Relaxed structures: FeRh4ZnPb2

In FeRh4ZnPb2, a fraction x of the Pb atoms was replaced by Sn. Every composition used one cell of 16 atoms with 4 of these sites, and the atoms and the lattice relaxed.

Fe2Rh8Zn2SnPb3 (I4/mmm), spin-polarized, relaxed in r2SCAN:
{"group": "I4/mmm", "cell": {"a": 6.002, "c": 13.802}, "sites": [["Fe", "4e", 0, 0, 0.2491], ["Pb", "2b", 0, 0, 0.5], ["Pb", "4d", 0, 0.5, 0.25], ["Rh", "16m", 0.2468, 0.2468, 0.124], ["Sn", "2a", 0, 0, 0], ["Zn", "4c", 0, 0.5, 0]]}

FeRh4ZnSnPb (I-4m2), spin-polarized, relaxed in r2SCAN:
{"group": "I-4m2", "cell": {"a": 5.984, "c": 13.725}, "sites": [["Fe", "4e", 0, 0, 0.2503], ["Pb", "2a", 0, 0, 0], ["Pb", "2c", 0, 0.5, 0.25], ["Rh", "16j", 0.244, 0.2499, 0.6265], ["Sn", "2b", 0, 0, 0.5], ["Sn", "2d", 0, 0.5, 0.75], ["Zn", "4f", 0, 0.5, 0.0001]]}

Fe2Rh8Zn2Sn3Pb (I4/mmm), spin-polarized, relaxed in r2SCAN:
{"group": "I4/mmm", "cell": {"a": 5.973, "c": 13.589}, "sites": [["Fe", "4c", 0, 0.5, 0], ["Pb", "2b", 0, 0, 0.5], ["Rh", "16m", 0.2473, 0.2473, 0.1261], ["Sn", "2a", 0, 0, 0], ["Sn", "4d", 0, 0.5, 0.25], ["Zn", "4e", 0, 0, 0.2505]]}
